Computed properties of NiFeO3 (R32)

NiFeO3 was derived from CrFeO3 (R32; itself made from Fe2O3 by substitution) by replacing Cr by Ni.

The geometry is from PBE (GPAW, 800 eV cutoff) under symmetry constraints. Single-point runs followed with r2SCAN (VASP). Values from the machine-learned potential PET-OMat-S follow a separate relaxation.

Computing times, on virtual CPUs of a shared server
Method | k-points | One run
PBE (GPAW) | 7×7×7 | 4.7 min on 8 CPUs
r2SCAN (VASP) | 7×7×7 | not given
PET-OMat-S | n/a | under 1 s on 1 CPU
One run is the wall time to compute the 10-atom cell from scratch, at fixed geometry with those k-points, plus any analysis of its bands, orbitals and charges, which differs between methods.

The density of states is a broadened average over interpolated bands, and can be 20% or more from the value at the Fermi level itself. PBE often misses the gap of magnetic compounds like this one. Bulk NiFeO3 was computed with one antiparallel order, which can lower its symmetry. At its relaxed geometry under PBE, the parallel order ends about 105 meV per magnetic atom higher, and no other order was tried.

Property | Method and value
Formation energy (eV/atom) | PBE gives −0.987
Volume per atom (Å³) | PBE gives 9.35, PET-OMat-S gives 10.15
Bulk modulus (GPa) | PET-OMat-S gives 167
Density of states at E_F (states/eV per atom) | PBE gives 0.66, r2SCAN gives 0.56

It has no band gap in PBE, and the states at the Fermi level are mainly Fe d.

At 0 K, PET-OMat-S finds no imaginary vibration in a supercell of 80 atoms.

The crystal is trigonal, R32 (No. 155, hexagonal axes), with a = 4.916 Å, c = 13.404 Å. Its sites are O 9d (0, 0.2944, 0), 9e (0, 0.6816, 1/2); Ni 6c (0, 0, 0.3986); Fe 6c (0, 0, 0.1004).